Relaxed structures: In2TeSe

In In2TeSe, every In atom was replaced by Al or Ga. Each began in the structure of In2TeSe, and the atoms and the lattice relaxed within its symmetry.

Ga2TeSe (Cm), relaxed in PBE+D3(BJ) (VASP):
{"group": "Cm", "cell": {"a": 20.369, "b": 3.936, "c": 8.444, "beta": 104.77}, "sites": [["Ga", "2a", 0.0043, 0, 0.0186], ["Ga", "2a", 0.0353, 0, 0.318], ["Ga", "2a", 0.1715, 0.5, 0.0197], ["Ga", "2a", 0.1979, 0.5, 0.3184], ["Ga", "2a", 0.3339, 0, 0.0256], ["Ga", "2a", 0.371, 0, 0.3242], ["Se", "2a", 0.1031, 0.5, 0.4566], ["Se", "2a", 0.2114, 0, 0.8856], ["Se", "2a", 0.441, 0.5, 0.4571], ["Te", "2a", 0.0424, 0.5, 0.8508], ["Te", "2a", 0.2727, 0, 0.4837], ["Te", "2a", 0.3732, 0.5, 0.8612]]}
